Relaxed structures from a DFT study of Cr on Mo's site in MoS2 (P63/mmc)

They can include metastable forms and reference structures, such as a clean host or a free molecule. Learned potentials proposed many of the starting structures, and made any amorphous part.

A periodic cell (CrMo17S36), relaxed in r2SCAN+rVV10:
54
Lattice="9.5196 0 0 4.7598 8.2442 0 0 0 12.4361" pbc="T T T"
S 4.762 0.916 1.542
S 3.165 3.66 1.534
S 6.354 3.661 1.536
S 4.76 6.419 1.535
S 7.936 6.414 1.539
S 11.107 6.415 1.542
S 1.526 0.946 1.585
S 7.997 0.952 1.587
S 9.516 3.601 1.584
Mo 3.162 1.831 3.091
Mo 6.349 1.833 3.093
Cr 9.517 1.828 3.095
Mo 4.755 4.574 3.088
Mo 7.929 4.571 3.093
Mo 11.101 4.57 3.092
Mo 6.338 7.326 3.093
Mo 9.517 7.325 3.094
Mo 12.697 7.327 3.093
S 1.535 0.943 4.605
S 4.761 0.917 4.644
S 7.995 0.949 4.602
S 9.519 3.604 4.605
S 3.172 3.663 4.644
S 6.346 3.666 4.646
S 4.762 6.409 4.645
S 7.935 6.413 4.647
S 11.108 6.412 4.645
S 3.173 1.832 7.761
S 6.346 1.832 7.761
S 9.519 1.831 7.761
S 4.759 4.579 7.763
S 7.932 4.579 7.761
S 11.107 4.579 7.761
S 6.346 7.327 7.761
S 9.519 7.328 7.761
S 12.693 7.327 7.761
Mo 1.591 0.919 9.314
Mo 4.764 0.92 9.314
Mo 7.938 0.919 9.314
Mo 3.177 3.667 9.315
Mo 6.351 3.667 9.315
Mo 9.524 3.667 9.313
Mo 4.764 6.416 9.315
Mo 7.937 6.415 9.314
Mo 11.111 6.415 9.314
S 3.173 1.83 10.868
S 6.347 1.83 10.868
S 9.519 1.831 10.866
S 4.759 4.579 10.868
S 7.934 4.578 10.867
S 11.105 4.578 10.867
S 6.346 7.328 10.868
S 9.52 7.327 10.867
S 12.692 7.328 10.867

A periodic cell (CrMo17S36, charge -2), relaxed in r2SCAN+rVV10:
54
Lattice="9.5196 0 0 4.7598 8.2442 0 0 0 12.4361" pbc="T T T"
S 4.777 6.393 1.55
S 7.957 6.424 1.547
S 11.106 6.431 1.536
S 1.508 0.947 1.625
S 4.767 0.93 1.558
S 8.034 0.946 1.626
S 3.177 3.663 1.557
S 6.372 3.664 1.555
S 9.533 3.667 1.56
Mo 3.168 1.835 3.11
Mo 6.363 1.837 3.107
Cr 9.525 1.964 3.112
Mo 4.771 4.572 3.108
Mo 7.965 4.598 3.107
Mo 11.104 4.612 3.103
Mo 6.352 7.275 3.11
Mo 9.53 7.338 3.109
Mo 12.701 7.271 3.106
S 1.51 0.946 4.601
S 8.038 0.943 4.592
S 9.54 3.67 4.648
S 4.771 0.932 4.66
S 3.174 3.667 4.657
S 6.375 3.666 4.659
S 4.774 6.393 4.665
S 7.96 6.421 4.671
S 11.111 6.43 4.675
S 3.193 1.835 7.768
S 6.352 1.838 7.769
S 9.533 1.84 7.767
S 4.766 4.572 7.764
S 7.948 4.585 7.768
S 11.108 4.587 7.766
S 6.354 7.338 7.775
S 9.529 7.329 7.767
S 12.716 7.342 7.774
Mo 1.606 0.941 9.326
Mo 4.78 0.914 9.328
Mo 7.955 0.943 9.329
Mo 3.184 3.67 9.326
Mo 6.356 3.671 9.327
Mo 9.534 3.66 9.328
Mo 4.779 6.396 9.325
Mo 7.954 6.42 9.328
Mo 11.124 6.427 9.324
S 3.193 1.838 10.886
S 6.354 1.84 10.886
S 9.536 1.841 10.889
S 4.767 4.575 10.892
S 7.95 4.585 10.886
S 11.111 4.591 10.884
S 6.354 7.338 10.875
S 9.536 7.328 10.89
S 12.714 7.338 10.876

A periodic cell (CrMo17S36, charge -2, atomic moments summing to 1.9 μB), relaxed in r2SCAN+rVV10:
54
Lattice="9.5196 0 0 4.7598 8.2442 0 0 0 12.4361" pbc="T T T"
S 4.767 0.918 1.537
S 4.766 6.393 1.549
S 11.106 6.424 1.545
S 8.004 0.948 1.614
S 1.512 0.951 1.617
S 3.169 3.654 1.557
S 6.359 3.66 1.559
S 9.525 3.668 1.562
S 7.94 6.422 1.553
Mo 3.191 1.82 3.106
Mo 6.328 1.827 3.108
Cr 9.503 1.936 3.105
Mo 4.759 4.566 3.106
Mo 7.941 4.592 3.105
Mo 11.106 4.593 3.106
Mo 6.336 7.284 3.107
Mo 9.518 7.34 3.106
Mo 12.702 7.28 3.106
S 1.512 0.95 4.598
S 8.004 0.945 4.601
S 9.523 3.665 4.646
S 4.761 0.915 4.678
S 3.168 3.653 4.654
S 6.36 3.662 4.652
S 4.763 6.392 4.664
S 7.94 6.42 4.66
S 11.108 6.423 4.666
S 3.167 1.829 7.764
S 6.348 1.827 7.769
S 9.517 1.831 7.762
S 4.759 4.577 7.768
S 7.937 4.579 7.772
S 11.107 4.577 7.77
S 6.343 7.326 7.768
S 9.524 7.329 7.771
S 12.696 7.329 7.765
Mo 1.579 0.919 9.322
Mo 4.758 0.924 9.323
Mo 7.946 0.915 9.323
Mo 3.173 3.66 9.323
Mo 6.352 3.666 9.322
Mo 9.529 3.658 9.324
Mo 4.756 6.418 9.323
Mo 7.939 6.422 9.323
Mo 11.122 6.416 9.323
S 3.166 1.827 10.881
S 6.348 1.827 10.877
S 9.517 1.828 10.885
S 4.759 4.577 10.878
S 7.935 4.578 10.873
S 11.107 4.577 10.876
S 6.342 7.326 10.876
S 9.525 7.327 10.878
S 12.694 7.328 10.88

A periodic cell (CrMo17S36, charge -1, atomic moments summing to 1 μB), relaxed in r2SCAN+rVV10:
54
Lattice="9.5196 0 0 4.7598 8.2442 0 0 0 12.4361" pbc="T T T"
S 4.752 0.92 1.546
S 3.156 3.651 1.546
S 6.355 3.655 1.546
S 4.756 6.381 1.538
S 7.931 6.417 1.539
S 11.096 6.422 1.53
S 1.495 0.936 1.601
S 8.012 0.94 1.604
S 9.516 3.658 1.558
Mo 3.149 1.823 3.095
Mo 6.347 1.826 3.095
Cr 9.508 1.94 3.095
Mo 4.751 4.557 3.095
Mo 7.939 4.588 3.095
Mo 11.089 4.594 3.094
Mo 6.323 7.273 3.095
Mo 9.511 7.329 3.095
Mo 12.693 7.273 3.094
S 1.496 0.935 4.59
S 4.753 0.92 4.644
S 8.014 0.939 4.586
S 3.155 3.652 4.644
S 6.357 3.655 4.643
S 9.517 3.657 4.63
S 4.754 6.382 4.652
S 7.932 6.416 4.652
S 11.099 6.423 4.658
S 3.173 1.829 7.758
S 6.346 1.828 7.758
S 9.519 1.83 7.758
S 4.76 4.576 7.76
S 7.933 4.577 7.759
S 11.105 4.578 7.758
S 6.346 7.327 7.759
S 9.519 7.327 7.759
S 12.694 7.327 7.758
Mo 1.591 0.919 9.313
Mo 4.764 0.917 9.313
Mo 7.939 0.919 9.314
Mo 3.177 3.665 9.313
Mo 6.351 3.664 9.314
Mo 9.523 3.665 9.314
Mo 4.764 6.413 9.313
Mo 7.938 6.414 9.314
Mo 11.111 6.415 9.312
S 3.173 1.829 10.869
S 6.347 1.828 10.869
S 9.52 1.83 10.869
S 4.76 4.576 10.868
S 7.933 4.577 10.868
S 11.106 4.578 10.867
S 6.346 7.326 10.867
S 9.521 7.325 10.868
S 12.694 7.326 10.867

A periodic cell (CrMo37S76, charge -2, atomic moments summing to 1.9 μB), relaxed in r2SCAN+rVV10:
114
Lattice="-11.1062 -8.2442 0 1.5866 -13.7404 0 -3.1732 -5.4962 12.4361" pbc="T T T"
S -1.593 -15.573 1.546
S -3.177 -12.841 1.542
S -7.928 -10.074 1.544
S -6.34 -7.344 1.543
S -8 -21.033 1.62
S -9.521 -18.314 1.567
S -6.35 -18.335 1.557
S -7.938 -15.57 1.553
S -4.766 -15.583 1.557
S -9.515 -12.817 1.553
S -6.347 -12.828 1.552
S 0.06 -12.792 1.614
S -11.108 -10.086 1.553
S -4.755 -10.089 1.558
S -1.582 -10.091 1.555
S -3.167 -7.338 1.555
S 0.004 -7.322 1.555
S -4.763 -4.592 1.557
S -1.592 -4.58 1.557
Mo -6.308 -20.162 3.11
Cr -9.529 -20.052 3.109
Mo -7.916 -17.393 3.109
Mo -4.762 -17.414 3.11
Mo -6.352 -14.654 3.11
Mo -3.177 -14.661 3.11
Mo 0.002 -14.703 3.11
Mo -9.516 -14.64 3.11
Mo -11.105 -11.911 3.11
Mo -7.923 -11.898 3.109
Mo -4.756 -11.925 3.11
Mo -1.621 -11.921 3.109
Mo -9.519 -9.209 3.11
Mo -6.342 -9.165 3.11
Mo -3.167 -9.167 3.109
Mo -0.016 -9.145 3.109
Mo -4.755 -6.428 3.11
Mo -1.583 -6.408 3.109
Mo -3.183 -3.658 3.11
S -8 -21.034 4.6
S 0.059 -12.793 4.606
S -9.522 -18.315 4.651
S -6.35 -18.335 4.663
S -3.176 -18.332 4.662
S -11.102 -15.567 4.664
S -7.938 -15.57 4.665
S -4.766 -15.583 4.662
S -1.593 -15.573 4.674
S -9.515 -12.818 4.666
S -6.347 -12.828 4.667
S -3.177 -12.841 4.677
S -11.108 -10.087 4.666
S -7.928 -10.074 4.676
S -4.755 -10.089 4.66
S -1.581 -10.091 4.663
S -6.339 -7.344 4.677
S -3.167 -7.339 4.664
S -1.592 -4.581 4.662
S -11.105 -22.898 7.767
S -9.518 -20.151 7.767
S -6.346 -20.151 7.768
S -11.104 -17.403 7.768
S -7.933 -17.404 7.768
S -4.758 -17.403 7.77
S -1.585 -17.403 7.769
S -12.693 -14.655 7.771
S -9.519 -14.655 7.77
S -6.345 -14.656 7.771
S -3.172 -14.656 7.769
S -11.105 -11.908 7.77
S -7.933 -11.907 7.77
S -4.758 -11.908 7.769
S -1.584 -11.908 7.767
S -9.52 -9.158 7.767
S -6.346 -9.158 7.769
S -3.172 -9.159 7.769
S -4.759 -6.411 7.77
Mo -9.52 -23.817 9.327
Mo -11.104 -21.069 9.327
Mo -7.934 -21.069 9.326
Mo -12.691 -18.322 9.325
Mo -9.521 -18.322 9.327
Mo -6.345 -18.32 9.328
Mo -3.172 -18.321 9.328
Mo -11.107 -15.572 9.328
Mo -7.933 -15.573 9.327
Mo -4.758 -15.573 9.329
Mo -1.586 -15.572 9.327
Mo -12.694 -12.825 9.328
Mo -9.521 -12.825 9.329
Mo -6.346 -12.825 9.327
Mo -3.172 -12.825 9.326
Mo -7.934 -10.076 9.326
Mo -4.76 -10.076 9.327
Mo -6.346 -7.327 9.327
Mo -3.174 -7.328 9.328
S -11.105 -22.899 10.886
S -7.933 -22.899 10.885
S -12.691 -20.152 10.884
S -9.518 -20.152 10.886
S -6.345 -20.152 10.885
S -11.106 -17.403 10.885
S -7.932 -17.404 10.885
S -4.757 -17.404 10.887
S -1.586 -17.403 10.886
S -12.693 -14.654 10.887
S -9.519 -14.656 10.886
S -6.345 -14.656 10.886
S -3.17 -14.655 10.886
S -11.107 -11.907 10.887
S -7.932 -11.907 10.885
S -4.758 -11.908 10.884
S -6.346 -9.159 10.884
S -3.171 -9.161 10.885
S -4.759 -6.41 10.888

A periodic cell (CrMo37S76), relaxed in r2SCAN+rVV10:
114
Lattice="-11.1062 -8.2442 0 1.5866 -13.7404 0 -3.1732 -5.4962 12.4361" pbc="T T T"
S -6.352 -18.324 1.547
S -7.939 -15.585 1.55
S -11.107 -10.072 1.547
S -1.583 -10.08 1.547
S 0.004 -7.34 1.55
S -7.997 -21.033 1.595
S -9.521 -18.393 1.595
S -4.76 -15.573 1.551
S -1.58 -15.563 1.551
S -9.52 -12.826 1.551
S -6.347 -12.825 1.552
S -3.161 -12.824 1.55
S 0.063 -12.789 1.595
S -7.941 -10.067 1.55
S -4.761 -10.078 1.551
S -6.36 -7.328 1.55
S -3.177 -7.33 1.551
S -4.761 -4.579 1.551
S -1.586 -4.583 1.551
Cr -9.521 -20.153 3.106
Mo -6.361 -20.151 3.106
Mo -7.938 -17.418 3.106
Mo -4.764 -17.406 3.105
Mo -9.521 -14.661 3.105
Mo -6.351 -14.662 3.105
Mo -3.171 -14.656 3.106
Mo 0.009 -14.647 3.106
Mo -11.107 -11.907 3.105
Mo -7.936 -11.905 3.105
Mo -4.755 -11.91 3.105
Mo -1.574 -11.906 3.106
Mo -9.53 -9.152 3.106
Mo -6.351 -9.16 3.105
Mo -3.172 -9.163 3.105
Mo 0.003 -9.174 3.106
Mo -4.767 -6.413 3.105
Mo -1.586 -6.418 3.105
Mo -3.171 -3.661 3.105
S -7.996 -21.034 4.618
S -9.521 -18.393 4.617
S 0.063 -12.789 4.617
S -6.352 -18.324 4.664
S -3.173 -18.319 4.659
S -11.103 -15.584 4.66
S -7.94 -15.584 4.661
S -4.761 -15.573 4.66
S -1.58 -15.564 4.66
S -9.52 -12.825 4.659
S -6.347 -12.825 4.658
S -3.161 -12.825 4.661
S -11.107 -10.073 4.664
S -7.941 -10.067 4.661
S -4.761 -10.077 4.659
S -1.583 -10.079 4.664
S -6.359 -7.328 4.661
S -3.177 -7.33 4.659
S -1.586 -4.583 4.659
S -11.105 -22.899 7.77
S -9.519 -20.152 7.771
S -6.347 -20.153 7.769
S -11.104 -17.404 7.769
S -7.934 -17.405 7.769
S -4.759 -17.404 7.771
S -1.585 -17.404 7.77
S -12.692 -14.656 7.771
S -9.519 -14.656 7.771
S -6.345 -14.656 7.771
S -3.172 -14.656 7.771
S -11.105 -11.907 7.771
S -7.933 -11.908 7.771
S -4.759 -11.908 7.771
S -1.585 -11.909 7.77
S -9.52 -9.158 7.77
S -6.346 -9.159 7.771
S -3.172 -9.159 7.771
S -4.759 -6.412 7.771
Mo -9.519 -23.815 9.326
Mo -11.105 -21.068 9.326
Mo -7.933 -21.067 9.326
Mo -12.691 -18.32 9.325
Mo -9.519 -18.32 9.326
Mo -6.346 -18.32 9.325
Mo -3.172 -18.319 9.326
Mo -11.106 -15.572 9.326
Mo -7.932 -15.572 9.325
Mo -4.758 -15.572 9.327
Mo -1.585 -15.572 9.326
Mo -12.692 -12.823 9.326
Mo -9.519 -12.823 9.326
Mo -6.345 -12.824 9.326
Mo -3.172 -12.824 9.326
Mo -7.933 -10.075 9.325
Mo -4.759 -10.075 9.326
Mo -6.346 -7.327 9.326
Mo -3.172 -7.327 9.327
S -11.106 -22.901 10.882
S -7.933 -22.9 10.881
S -12.692 -20.152 10.881
S -9.519 -20.152 10.882
S -6.346 -20.152 10.881
S -11.106 -17.404 10.881
S -7.932 -17.404 10.881
S -4.758 -17.405 10.882
S -1.586 -17.404 10.88
S -12.692 -14.654 10.882
S -9.519 -14.656 10.881
S -6.346 -14.656 10.881
S -3.171 -14.657 10.883
S -11.107 -11.908 10.882
S -7.932 -11.907 10.881
S -4.759 -11.908 10.881
S -6.346 -9.159 10.881
S -3.172 -9.16 10.881
S -4.759 -6.41 10.882

A periodic cell (CrMo37S76, charge -1, atomic moments summing to 1 μB), relaxed in r2SCAN+rVV10:
114
Lattice="-11.1062 -8.2442 0 1.5866 -13.7404 0 -3.1732 -5.4962 12.4361" pbc="T T T"
S -1.593 -15.582 1.545
S -11.114 -10.109 1.549
S -7.938 -10.083 1.544
S -8.028 -21.05 1.613
S -9.526 -18.323 1.574
S -6.367 -18.332 1.555
S -7.937 -15.565 1.55
S -4.765 -15.58 1.556
S -9.518 -12.829 1.554
S -6.34 -12.827 1.553
S -3.155 -12.833 1.555
S 0.081 -12.805 1.612
S -4.762 -10.084 1.557
S -1.58 -10.086 1.555
S -6.377 -7.339 1.555
S -3.188 -7.337 1.555
S -0.008 -7.32 1.551
S -4.778 -4.592 1.556
S -1.603 -4.591 1.554
Mo -6.373 -20.16 3.109
Cr -9.528 -20.037 3.109
Mo -7.944 -17.389 3.109
Mo -4.776 -17.414 3.109
Mo -9.523 -14.655 3.109
Mo -6.348 -14.657 3.109
Mo -3.171 -14.666 3.109
Mo 0.005 -14.716 3.108
Mo -11.115 -11.928 3.108
Mo -7.927 -11.91 3.109
Mo -4.751 -11.918 3.109
Mo -1.573 -11.915 3.108
Mo -9.538 -9.22 3.109
Mo -6.359 -9.171 3.109
Mo -3.174 -9.17 3.109
Mo -0.002 -9.144 3.109
Mo -4.781 -6.426 3.109
Mo -1.601 -6.419 3.109
Mo -3.191 -3.671 3.109
S -8.028 -21.05 4.605
S -11.026 -21.05 4.605
S -9.526 -18.323 4.644
S -6.367 -18.332 4.663
S -3.191 -18.332 4.662
S -11.114 -15.564 4.666
S -7.937 -15.565 4.667
S -4.765 -15.579 4.661
S -1.593 -15.582 4.672
S -9.518 -12.829 4.663
S -6.34 -12.826 4.664
S -3.155 -12.833 4.663
S -11.114 -10.109 4.668
S -7.939 -10.083 4.673
S -4.761 -10.084 4.66
S -1.58 -10.086 4.662
S -6.377 -7.339 4.663
S -3.188 -7.338 4.662
S -1.603 -4.591 4.663
S -11.105 -22.899 7.77
S -9.519 -20.151 7.772
S -6.347 -20.152 7.77
S -11.105 -17.403 7.771
S -7.933 -17.404 7.771
S -4.759 -17.404 7.771
S -1.585 -17.404 7.77
S -12.692 -14.656 7.772
S -9.519 -14.656 7.773
S -6.346 -14.656 7.772
S -3.172 -14.656 7.771
S -11.106 -11.909 7.772
S -7.933 -11.908 7.772
S -4.759 -11.908 7.771
S -1.584 -11.909 7.769
S -9.52 -9.159 7.77
S -6.346 -9.159 7.77
S -3.172 -9.159 7.771
S -4.759 -6.412 7.771
Mo -9.519 -23.816 9.327
Mo -11.105 -21.068 9.327
Mo -7.932 -21.067 9.327
Mo -12.692 -18.32 9.326
Mo -9.519 -18.32 9.328
Mo -6.345 -18.32 9.327
Mo -3.172 -18.319 9.327
Mo -11.106 -15.572 9.329
Mo -7.932 -15.572 9.328
Mo -4.758 -15.572 9.328
Mo -1.585 -15.572 9.326
Mo -12.692 -12.823 9.327
Mo -9.519 -12.824 9.328
Mo -6.346 -12.823 9.327
Mo -3.172 -12.824 9.326
Mo -7.933 -10.075 9.326
Mo -4.759 -10.076 9.326
Mo -6.346 -7.327 9.327
Mo -3.172 -7.328 9.328
S -11.106 -22.901 10.882
S -7.933 -22.9 10.882
S -12.692 -20.152 10.882
S -9.519 -20.152 10.884
S -6.345 -20.152 10.883
S -11.106 -17.405 10.883
S -7.931 -17.404 10.883
S -4.757 -17.404 10.884
S -1.586 -17.403 10.882
S -12.693 -14.655 10.885
S -9.519 -14.656 10.884
S -6.345 -14.656 10.883
S -3.171 -14.656 10.883
S -11.107 -11.908 10.885
S -7.933 -11.907 10.883
S -4.759 -11.908 10.882
S -6.346 -9.16 10.882
S -3.173 -9.161 10.883
S -4.759 -6.41 10.883

A periodic cell (CrMo17S36), relaxed in HSE06 with forces of up to 0.13 eV/Å left:
54
Lattice="9.5196 0 0 4.7598 8.2442 0 0 0 12.4361" pbc="T T T"
S 1.524 0.944 1.604
S 4.761 0.915 1.561
S 7.995 0.95 1.605
S 9.515 3.6 1.603
S 3.164 3.659 1.553
S 6.352 3.66 1.555
S 4.758 6.418 1.554
S 7.935 6.413 1.558
S 11.106 6.413 1.561
Mo 3.162 1.831 3.091
Mo 6.349 1.833 3.093
Cr 9.517 1.828 3.095
Mo 4.755 4.574 3.088
Mo 7.929 4.571 3.093
Mo 11.101 4.57 3.092
Mo 6.338 7.326 3.093
Mo 9.517 7.325 3.094
Mo 12.697 7.326 3.093
S 1.533 0.942 4.586
S 4.759 0.916 4.625
S 7.993 0.948 4.583
S 9.517 3.603 4.586
S 3.171 3.662 4.625
S 6.345 3.664 4.627
S 4.761 6.408 4.626
S 7.933 6.412 4.628
S 11.107 6.411 4.626
S 3.174 1.833 7.78
S 6.347 1.833 7.78
S 9.521 1.832 7.78
S 4.761 4.58 7.782
S 7.933 4.58 7.78
S 11.108 4.58 7.78
S 6.347 7.329 7.78
S 9.521 7.329 7.78
S 12.694 7.328 7.78
Mo 1.591 0.92 9.314
Mo 4.764 0.92 9.314
Mo 7.938 0.92 9.314
Mo 3.177 3.667 9.315
Mo 6.351 3.667 9.315
Mo 9.524 3.667 9.313
Mo 4.764 6.416 9.315
Mo 7.937 6.415 9.314
Mo 11.111 6.415 9.314
S 3.174 1.831 10.849
S 6.348 1.831 10.849
S 9.521 1.832 10.847
S 4.761 4.58 10.849
S 7.935 4.58 10.848
S 11.106 4.58 10.849
S 6.348 7.329 10.849
S 9.521 7.328 10.848
S 12.694 7.329 10.848

A periodic cell (CrMo17S36, charge -1, net moment 1 μB), relaxed in HSE06:
54
Lattice="9.5196 0 0 4.7598 8.2442 0 0 0 12.4361" pbc="T T T"
S 11.098 6.428 1.548
S 1.496 0.932 1.62
S 4.752 0.914 1.559
S 8.01 0.938 1.623
S 3.15 3.644 1.567
S 6.357 3.648 1.569
S 9.514 3.682 1.573
S 4.753 6.37 1.554
S 7.928 6.423 1.555
Mo 3.161 1.813 3.095
Mo 6.335 1.817 3.095
Cr 9.511 1.953 3.095
Mo 4.749 4.547 3.095
Mo 7.936 4.603 3.095
Mo 11.091 4.604 3.095
Mo 6.311 7.26 3.095
Mo 9.511 7.331 3.095
Mo 12.704 7.262 3.095
S 1.497 0.931 4.571
S 4.752 0.913 4.631
S 8.011 0.937 4.567
S 3.15 3.644 4.623
S 6.358 3.648 4.621
S 9.514 3.681 4.617
S 4.752 6.37 4.636
S 7.928 6.423 4.635
S 11.1 6.428 4.642
S 3.173 1.83 7.777
S 6.349 1.83 7.778
S 9.521 1.831 7.779
S 4.761 4.577 7.779
S 7.934 4.578 7.779
S 11.107 4.578 7.778
S 6.347 7.327 7.778
S 9.521 7.328 7.779
S 12.695 7.327 7.778
Mo 1.59 0.918 9.313
Mo 4.764 0.919 9.313
Mo 7.939 0.917 9.313
Mo 3.178 3.664 9.313
Mo 6.351 3.664 9.313
Mo 9.524 3.665 9.313
Mo 4.765 6.414 9.313
Mo 7.938 6.414 9.313
Mo 11.111 6.414 9.313
S 3.173 1.83 10.849
S 6.349 1.829 10.849
S 9.521 1.83 10.848
S 4.761 4.577 10.848
S 7.935 4.578 10.848
S 11.108 4.578 10.848
S 6.348 7.327 10.849
S 9.522 7.327 10.848
S 12.695 7.326 10.849

A periodic cell (CrMo17S36, charge -2, net moment 2 μB), relaxed in HSE06:
54
Lattice="9.5196 0 0 4.7598 8.2442 0 0 0 12.4361" pbc="T T T"
S 4.766 0.903 1.533
S 7.989 0.945 1.63
S 1.512 0.958 1.644
S 3.167 3.648 1.58
S 6.363 3.653 1.581
S 9.525 3.686 1.576
S 4.764 6.385 1.572
S 7.938 6.425 1.573
S 11.107 6.427 1.562
Mo 3.225 1.811 3.106
Mo 6.299 1.816 3.107
Cr 9.485 1.943 3.105
Mo 4.762 4.555 3.106
Mo 7.931 4.601 3.105
Mo 11.122 4.607 3.105
Mo 6.33 7.28 3.106
Mo 9.52 7.341 3.106
Mo 12.704 7.274 3.106
S 7.989 0.943 4.584
S 1.513 0.958 4.569
S 3.167 3.649 4.631
S 6.363 3.655 4.63
S 9.524 3.684 4.633
S 4.763 6.384 4.64
S 7.938 6.424 4.639
S 4.763 0.902 4.679
S 11.108 6.426 4.65
S 3.174 1.831 7.785
S 6.348 1.832 7.784
S 9.521 1.831 7.788
S 4.762 4.578 7.785
S 7.935 4.579 7.785
S 11.109 4.577 7.787
S 6.347 7.329 7.786
S 9.52 7.331 7.785
S 12.696 7.328 7.787
Mo 1.593 0.919 9.323
Mo 4.765 0.918 9.324
Mo 7.937 0.918 9.323
Mo 3.179 3.665 9.323
Mo 6.352 3.666 9.323
Mo 9.522 3.667 9.324
Mo 4.766 6.413 9.323
Mo 7.937 6.413 9.323
Mo 11.108 6.415 9.323
S 3.174 1.831 10.861
S 6.349 1.832 10.862
S 9.522 1.829 10.859
S 4.762 4.578 10.862
S 7.934 4.579 10.862
S 11.109 4.577 10.859
S 6.347 7.328 10.86
S 9.521 7.329 10.861
S 12.696 7.326 10.858

A periodic cell (CrMo17S36), relaxed in DD-RSH-CAM:
54
Lattice="9.5196 0 0 4.7598 8.2442 0 0 0 12.4361" pbc="T T T"
S 1.525 0.945 1.604
S 4.761 0.915 1.561
S 7.995 0.951 1.606
S 9.515 3.6 1.604
S 3.164 3.659 1.554
S 6.353 3.66 1.555
S 4.759 6.418 1.555
S 7.935 6.413 1.559
S 11.106 6.414 1.561
Mo 3.162 1.831 3.091
Mo 6.349 1.833 3.093
Cr 9.516 1.828 3.095
Mo 4.754 4.574 3.088
Mo 7.929 4.571 3.093
Mo 11.101 4.569 3.092
Mo 6.338 7.326 3.093
Mo 9.517 7.325 3.094
Mo 12.696 7.326 3.093
S 1.534 0.942 4.586
S 4.759 0.916 4.625
S 7.993 0.948 4.583
S 9.518 3.603 4.586
S 3.171 3.662 4.624
S 6.345 3.665 4.626
S 4.761 6.408 4.626
S 7.933 6.412 4.627
S 11.107 6.411 4.626
S 3.174 1.833 7.781
S 6.347 1.833 7.78
S 9.521 1.832 7.78
S 4.76 4.58 7.782
S 7.933 4.58 7.78
S 11.108 4.58 7.78
S 6.347 7.328 7.78
S 9.52 7.329 7.781
S 12.694 7.328 7.78
Mo 1.591 0.92 9.314
Mo 4.765 0.92 9.314
Mo 7.938 0.92 9.314
Mo 3.177 3.667 9.315
Mo 6.352 3.667 9.315
Mo 9.524 3.667 9.313
Mo 4.765 6.416 9.315
Mo 7.938 6.416 9.314
Mo 11.111 6.416 9.314
S 3.174 1.831 10.849
S 6.348 1.831 10.848
S 9.521 1.832 10.846
S 4.761 4.58 10.848
S 7.935 4.579 10.848
S 11.106 4.58 10.848
S 6.348 7.329 10.848
S 9.521 7.328 10.848
S 12.693 7.329 10.848

A periodic cell (CrMo17S36, charge -1, net moment 1 μB), relaxed in DD-RSH-CAM:
54
Lattice="9.5196 0 0 4.7598 8.2442 0 0 0 12.4361" pbc="T T T"
S 11.102 6.431 1.549
S 1.523 0.919 1.599
S 4.753 0.908 1.558
S 7.99 0.927 1.605
S 3.147 3.64 1.573
S 6.358 3.644 1.575
S 9.512 3.714 1.561
S 4.753 6.368 1.555
S 7.925 6.429 1.553
Mo 3.169 1.799 3.095
Mo 6.328 1.805 3.095
Cr 9.515 1.933 3.095
Mo 4.748 4.549 3.095
Mo 7.933 4.622 3.095
Mo 11.088 4.616 3.095
Mo 6.313 7.261 3.095
Mo 9.511 7.335 3.095
Mo 12.703 7.263 3.095
S 1.524 0.918 4.591
S 4.753 0.907 4.633
S 7.99 0.926 4.585
S 3.147 3.639 4.618
S 6.358 3.644 4.615
S 9.512 3.714 4.629
S 4.753 6.368 4.635
S 7.925 6.429 4.637
S 11.103 6.43 4.641
S 3.173 1.83 7.777
S 6.349 1.83 7.777
S 9.521 1.832 7.778
S 4.761 4.577 7.779
S 7.934 4.579 7.779
S 11.107 4.579 7.778
S 6.347 7.328 7.779
S 9.521 7.328 7.779
S 12.695 7.328 7.778
Mo 1.591 0.919 9.313
Mo 4.764 0.919 9.313
Mo 7.939 0.919 9.313
Mo 3.177 3.665 9.313
Mo 6.352 3.664 9.313
Mo 9.524 3.666 9.314
Mo 4.765 6.413 9.313
Mo 7.937 6.415 9.313
Mo 11.112 6.415 9.313
S 3.174 1.83 10.849
S 6.349 1.829 10.849
S 9.521 1.831 10.849
S 4.761 4.576 10.848
S 7.934 4.579 10.848
S 11.108 4.579 10.848
S 6.347 7.327 10.848
S 9.522 7.327 10.847
S 12.695 7.327 10.848

A periodic cell (CrMo17S36, charge -2, net moment 2 μB), relaxed in DD-RSH-CAM:
54
Lattice="9.5196 0 0 4.7598 8.2442 0 0 0 12.4361" pbc="T T T"
S 4.763 0.9 1.533
S 7.96 0.923 1.605
S 1.521 0.955 1.628
S 3.169 3.651 1.586
S 6.374 3.65 1.589
S 9.525 3.703 1.57
S 4.767 6.381 1.571
S 7.934 6.437 1.57
S 11.11 6.43 1.558
Mo 3.229 1.803 3.106
Mo 6.302 1.799 3.106
Cr 9.459 1.922 3.105
Mo 4.768 4.555 3.106
Mo 7.944 4.625 3.105
Mo 11.124 4.623 3.105
Mo 6.329 7.286 3.106
Mo 9.52 7.343 3.106
Mo 12.703 7.267 3.106
S 7.96 0.921 4.608
S 1.522 0.954 4.585
S 3.169 3.651 4.625
S 6.374 3.651 4.622
S 9.524 3.701 4.64
S 4.766 6.381 4.641
S 7.934 6.436 4.642
S 4.762 0.899 4.679
S 11.111 6.429 4.653
S 3.174 1.83 7.786
S 6.349 1.83 7.786
S 9.521 1.833 7.786
S 4.762 4.579 7.787
S 7.935 4.579 7.788
S 11.108 4.579 7.787
S 6.347 7.329 7.786
S 9.521 7.328 7.787
S 12.696 7.33 7.785
Mo 1.591 0.919 9.323
Mo 4.764 0.918 9.324
Mo 7.94 0.92 9.324
Mo 3.179 3.666 9.323
Mo 6.351 3.665 9.323
Mo 9.524 3.667 9.324
Mo 4.765 6.414 9.323
Mo 7.937 6.414 9.323
Mo 11.112 6.415 9.322
S 3.174 1.83 10.861
S 6.35 1.83 10.861
S 9.522 1.831 10.862
S 4.762 4.578 10.86
S 7.934 4.578 10.859
S 11.109 4.58 10.86
S 6.347 7.328 10.86
S 9.522 7.327 10.859
S 12.696 7.328 10.86
